Relaxed structures: Zr2TiTe6

Sheets with different numbers of layers were taken from layered Zr2TiTe6, stacked as in the bulk. Each sheet stands free in vacuum, and its atoms and in-plane lattice relaxed.

Zr2TiTe6 (C2/m), relaxed in r2SCAN+D3(BJ) (our DFT code):
{"group": "C2/m", "cell": {"a": 15.024, "b": 3.912, "c": 9.516, "beta": 107.72}, "sites": [["Te", "4i", 0.0204, 0, 0.3017], ["Te", "4i", 0.1362, 0.5, 0.0181], ["Te", "4i", 0.1885, 0.5, 0.6448], ["Ti", "2a", 0, 0, 0], ["Zr", "4i", 0.1658, 0.5, 0.3306]]}

Zr2TiTe6 (C2/m), relaxed in rVV10 (our DFT code):
{"group": "C2/m", "cell": {"a": 15.092, "b": 3.951, "c": 9.58, "beta": 107.36}, "sites": [["Te", "4i", 0.0192, 0, 0.3033], ["Te", "4i", 0.1377, 0.5, 0.0173], ["Te", "4i", 0.1874, 0.5, 0.6462], ["Ti", "2a", 0, 0, 0], ["Zr", "4i", 0.1658, 0.5, 0.331]]}

Zr2TiTe6 (C2/m), relaxed in LDA (CP2K):
{"group": "C2/m", "cell": {"a": 14.675, "b": 3.82, "c": 9.293, "beta": 107.65}, "sites": [["Te", "4i", 0.0176, 0, 0.3044], ["Te", "4i", 0.1388, 0.5, 0.0162], ["Te", "4i", 0.1864, 0.5, 0.648], ["Ti", "2a", 0, 0, 0], ["Zr", "4i", 0.1656, 0.5, 0.3314]]}

A sheet of Zr2TiTe6 (C2/m), 1 layer, relaxed in r2SCAN+D3(BJ) (our DFT code):
9
Lattice="3.9203 0 0 -1.9601 10.1849 0 0 0 16.6455" pbc="T T F"
Te 1.96 5.648 6.519
Te 0 2.181 6.576
Te 0 9.142 6.618
Ti 0 0 8.323
Zr 1.96 3.369 8.337
Zr 0 6.816 8.309
Te 1.96 1.043 10.028
Te 0 4.537 10.127
Te 1.96 8.004 10.069

A sheet of Zr2TiTe6 (C2/m), 1 layer, relaxed in rVV10 (our DFT code):
9
Lattice="3.9408 0 0 -1.9704 10.2557 0 0 0 16.6455" pbc="T T F"
Te 0 2.195 6.541
Te 1.97 5.688 6.486
Te 0 9.201 6.585
Ti 0 0 8.323
Zr 1.97 3.394 8.335
Zr 0 6.862 8.311
Te 1.97 1.054 10.06
Te 1.97 8.06 10.105
Te 0 4.568 10.159

A sheet of Zr2TiTe6 (C2/m), 1 layer, relaxed in r2SCAN+rVV10 (our DFT code):
9
Lattice="3.9184 0 0 -1.9592 10.1829 0 0 0 16.6455" pbc="T T F"
Te 1.959 5.647 6.519
Te 0 2.18 6.577
Te 0 9.14 6.618
Ti 0 0 8.323
Zr 1.959 3.369 8.336
Zr 0 6.814 8.309
Te 1.959 1.043 10.027
Te 0 4.536 10.127
Te 1.959 8.003 10.069

A sheet of Zr2TiTe6 (C2/m), 1 layer, relaxed in LDA (CP2K):
9
Lattice="3.8074 0 0 -1.9037 9.9096 0 0 0 16.6455" pbc="T T F"
Te 1.904 5.5 6.508
Te 0 2.113 6.555
Te 0 8.889 6.607
Ti 0 0 8.323
Zr 1.904 3.281 8.326
Zr 0 6.628 8.319
Te 1.904 1.02 10.039
Te 0 4.409 10.137
Te 1.904 7.797 10.091

A sheet of Zr2TiTe6 (C2/m), 2 layers, relaxed in r2SCAN+D3(BJ) (our DFT code):
18
Lattice="3.9141 0 0 -1.9571 10.1751 0 0 0 23.3608" pbc="T T F"
Te 1.957 5.651 6.5
Te 0 2.171 6.565
Te 0 9.147 6.622
Ti 0 0.004 8.344
Zr 1.957 3.372 8.318
Zr 0 6.814 8.299
Te 1.957 1.063 10.032
Te 0 4.534 10.101
Te 1.957 7.989 10.062
Te 0 2.347 13.329
Te 1.957 5.596 13.299
Te 0 9.051 13.26
Zr 0 0.038 15.043
Ti 1.957 3.405 15.017
Zr 0 6.771 15.062
Te 0 4.438 16.739
Te 1.957 1.239 16.796
Te 1.957 7.934 16.861

A sheet of Zr2TiTe6 (C2/m), 2 layers, relaxed in rVV10 (our DFT code):
18
Lattice="3.9422 0 0 -1.9711 10.2574 0 0 0 23.3608" pbc="T T F"
Te 1.971 5.695 6.449
Te 0 2.184 6.514
Te 0 9.217 6.576
Ti 0 0.001 8.333
Zr 1.971 3.398 8.296
Zr 0 6.865 8.281
Te 1.971 1.076 10.05
Te 0 4.567 10.115
Te 1.971 8.047 10.08
Te 0 9.128 13.246
Te 0 2.361 13.31
Te 1.971 5.648 13.28
Ti 1.971 3.437 15.027
Zr 0 0.039 15.064
Zr 0 6.83 15.08
Te 1.971 1.253 16.847
Te 0 4.478 16.785
Te 1.971 8 16.912

A sheet of Zr2TiTe6 (C2/m), 2 layers, relaxed in r2SCAN+rVV10 (our DFT code):
18
Lattice="3.9162 0 0 -1.9581 10.18 0 0 0 23.3608" pbc="T T F"
Te 1.958 5.654 6.492
Te 0 2.173 6.557
Te 0 9.152 6.614
Ti 0 0.005 8.334
Zr 1.958 3.374 8.31
Zr 0 6.817 8.291
Te 1.958 1.064 10.025
Te 0 4.537 10.095
Te 1.958 7.993 10.055
Te 0 2.347 13.336
Te 1.958 5.598 13.305
Te 0 9.054 13.265
Ti 1.958 3.406 15.026
Zr 0 0.037 15.051
Zr 0 6.774 15.07
Te 0 4.439 16.746
Te 1.958 1.238 16.803
Te 1.958 7.938 16.868

A sheet of Zr2TiTe6 (C2/m), 2 layers, relaxed in LDA (CP2K):
18
Lattice="3.8104 0 0 -1.9052 9.918 0 0 0 23.3608" pbc="T T F"
Te 0 2.099 6.625
Te 1.905 5.506 6.567
Te 0 8.909 6.694
Zr 1.905 3.283 8.385
Zr 0 6.631 8.383
Ti 1.905 9.913 8.431
Te 1.905 1.039 10.123
Te 0 4.407 10.186
Te 1.905 7.781 10.159
Te 0 2.284 13.237
Te 1.905 5.46 13.202
Te 0 8.834 13.175
Ti 1.905 3.328 14.93
Zr 0 0.041 14.976
Zr 0 6.61 14.978
Te 1.905 1.225 16.736
Te 0 4.333 16.666
Te 1.905 7.736 16.794
